Relaxed structures: Ag2CuSn

Biaxial strain was applied to Ag2CuSn in the (001) plane. Positive strain is tensile. Indices refer to the conventional cell of the ordered crystal (P21/m). The atoms and the rest of the lattice relaxed, so that the only stress is the imposed one.

Ag2CuSn (P21/m), +1% biaxial strain in the (001) plane, relaxed in PBEsol:
{"group": "P2_1/m", "cell": {"a": 4.927, "b": 4.615, "c": 5.92, "beta": 90.35}, "sites": [["Ag", "2e", 0.1776, 0.75, 0.0014], ["Ag", "2e", 0.3176, 0.25, 0.7424], ["Cu", "2e", 0.1541, 0.75, 0.4981], ["Sn", "2e", 0.3184, 0.25, 0.269]]}

Ag2CuSn (P21/m), +2% biaxial strain in the (001) plane, relaxed in PBEsol:
{"group": "P2_1/m", "cell": {"a": 4.976, "b": 4.661, "c": 5.842, "beta": 90.51}, "sites": [["Ag", "2e", 0.1755, 0.75, 0.002], ["Ag", "2e", 0.3173, 0.25, 0.7453], ["Cu", "2e", 0.1529, 0.75, 0.4989], ["Sn", "2e", 0.3216, 0.25, 0.2686]]}

Ag2CuSn (P21/m), +3% biaxial strain in the (001) plane, relaxed in PBEsol:
{"group": "P2_1/m", "cell": {"a": 5.025, "b": 4.706, "c": 5.778, "beta": 90.66}, "sites": [["Ag", "2e", 0.1738, 0.75, 0.0026], ["Ag", "2e", 0.3165, 0.25, 0.7479], ["Cu", "2e", 0.1517, 0.75, 0.4997], ["Sn", "2e", 0.3246, 0.25, 0.2682]]}

Ag2CuSn (P21/m), +3% biaxial strain in the (001) plane, other dimensions held, relaxed in PBEsol:
{"group": "P2_1/m", "cell": {"a": 5.025, "b": 4.706, "c": 6.023, "beta": 90.15}, "sites": [["Ag", "2e", 0.1764, 0.75, 0.0018], ["Ag", "2e", 0.3167, 0.25, 0.7424], ["Cu", "2e", 0.1507, 0.75, 0.4975], ["Sn", "2e", 0.3188, 0.25, 0.2691]]}
